Relaxed structures: MgGeO2

In MgGeO2, every Mg atom was replaced by Zn or Pb. Each began in the structure of MgGeO2, and the atoms and the lattice relaxed within its symmetry.

MgGeO2 (Cmc21), unstable to distortion according to a learned potential, relaxed in PBEsol (VASP):
{"group": "Cmc2_1", "cell": {"a": 4.265, "b": 4.483, "c": 9.902}, "sites": [["Ge", "4a", 0, 0.1733, 0.002], ["Mg", "4a", 0, 0.3021, 0.7294], ["O", "4a", 0, 0.2273, 0.197], ["O", "4a", 0, 0.2453, 0.53]]}

ZnGeO2 (Cmc21), unstable to distortion according to a learned potential, relaxed in PBEsol (VASP) (doubtful):
{"group": "Cmc2_1", "cell": {"a": 4.25, "b": 4.717, "c": 9.259}, "sites": [["Ge", "4a", 0, 0.1887, 0.9971], ["O", "4a", 0, 0.2063, 0.5266], ["O", "4a", 0, 0.2661, 0.1924], ["Zn", "4a", 0, 0.3179, 0.7424]]}
